Crystal record: CuNiZn2Ge (P2/c)

This crystal was built from Ni2Zn2Ge (P-3m1) by making a 2 + 2 superlattice of Ni and Cu (11-20) planes (on the ordered crystal's own axes).

Method
Structure relaxed by r2SCAN in our DFT code. Relaxed separately: the hybrid HSE06 (our DFT code) and PBEsol (our DFT code).

Computing times, on virtual CPUs of a shared AMD EPYC server
Method | k-points | One run
r2SCAN (our DFT code) | 6×4×4 | 2.6 min on 2 CPUs
r2SCAN (GPAW) | 6×4×4 | not given
PBEsol (our DFT code) | 6×4×4 | 2.9 min on 1 CPU
r2SCAN (our DFT code, second run) | 6×4×4 | 2.1 min on 2 CPUs
HSE12s (our DFT code) | 6×4×4 | 5.7 min on 8 CPUs
HSE06 (our DFT code) | 6×4×4 | 2.9 min on 16 CPUs
One run is the wall time to compute the 20-atom cell from scratch, at fixed geometry with those k-points, plus any analysis of its bands, orbitals and charges, which differs between methods.

The properties listed below are for a state with no moment on Ni. HSE06 tends to make a metal's bands too wide and its moments too large, so a GGA is often nearer to measurement. The density of states is a broadened average over interpolated bands, and can be 20% or more from the value at the Fermi level itself.

Properties
Property | Method and value
Formation energy (eV/atom) | r2SCAN gives −0.122, HSE06 gives −0.149, PBEsol gives −0.151
Volume per atom (Å³) | r2SCAN gives 13.92, HSE06 gives 14.25, PBEsol gives 13.76
Bulk modulus (GPa) | PBEsol gives 125
Density of states within 0.4 eV of E_F (states/eV per atom) | r2SCAN gives 0.25, HSE06 gives 0.20, PBEsol gives 0.27
Shear modulus (GPa) | PBEsol gives 60

It has no band gap in r2SCAN. It has none in HSE12s or HSE06 either. The machine-learned potential MACE-MPA-0 disagrees on the shear modulus, giving 42 GPa.

Stability
At 0 K, PBEsol finds no imaginary vibration at the zone centre.

Structure
The crystal is monoclinic (P2/c). Its primitive cell in extended XYZ format, in Å:
20
Lattice="5.0451 -0.0006 0 -0.0009 6.8665 0 0 0 8.0336" pbc="T T T"
Cu 4.358 4.531 0.008
Cu 4.359 1.098 2
Cu 0.686 2.335 0.008
Cu 0.686 5.768 2
Ni 4.393 4.625 3.991
Ni 4.393 1.192 6.051
Ni 0.652 2.241 3.991
Ni 0.651 5.674 6.051
Zn 1.9 4.626 7.999
Zn 1.887 4.554 4.057
Zn 1.9 1.193 2.043
Zn 1.888 1.121 5.985
Zn 3.145 2.24 7.999
Zn 3.157 2.311 4.057
Zn 3.144 5.673 2.043
Zn 3.156 5.745 5.985
Ge 0 0 7.955
Ge 0 0 4.123
Ge 0 3.433 2.087
Ge 0 3.433 5.919